Computed properties of RbNbNCl (P-6m2)

This crystal was built from NaNbNCl (P-6m2; itself made from KNbS2 by substitution) by replacing Na by Rb.

PBEsol: plane-wave DFT (VASP), gave the structure
MACE-MPA-0: machine-learned potential, relaxed for itself
r2SCAN: meta-GGA DFT (VASP), at the PBEsol geometry

Computing times, on virtual CPUs of a shared server
Method | k-points | One run
PBEsol (VASP) | 13×13×3 | 3 min on 1 CPU
r2SCAN (VASP) | 13×13×3 | 5.5 min on 2 CPUs
MACE-MPA-0 | n/a | under 1 s on 1 CPU
One run is the wall time to compute the 8-atom cell from scratch, at fixed geometry with those k-points, plus any analysis of its bands, orbitals and charges, which differs between methods.

A machine-learned potential finds that this structure, once disturbed, distorts and gains at least 313 meV per atom. The density of states is a broadened average over interpolated bands, and can be 20% or more from the value at the Fermi level itself. A review of the runs doubts the density of states from PBEsol (VASP) and r2SCAN (VASP), as the k-mesh, or the interpolation on it, may be too coarse.

{"space_group": "P-6m2 (No. 187)", "abc_angstrom": [3.159, 3.159, 15.958], "angles": [90, 90, 120], "sites": [["N", "2g", 0, 0, 0.0764], ["Rb", "2i", 0.6667, 0.3333, 0.2041], ["Cl", "2h", 0.3333, 0.6667, 0.3852], ["Nb", "1e", 0.6667, 0.3333, 0], ["Nb", "1f", 0.6667, 0.3333, 0.5]]}

Formation energy (eV/atom): PBEsol gives −0.531, MACE-MPA-0 gives −0.417
Volume per atom (Å³): PBEsol gives 17.24, MACE-MPA-0 gives 18.03
Density of states at E_F (states/eV per atom): PBEsol gives 0.63, r2SCAN gives 0.57

It has no band gap in PBEsol, and the states at the Fermi level are mainly Nb d.

At 0 K, MACE-MPA-0 finds it unstable, with imaginary vibration at the zone centre (down to 157i cm⁻¹).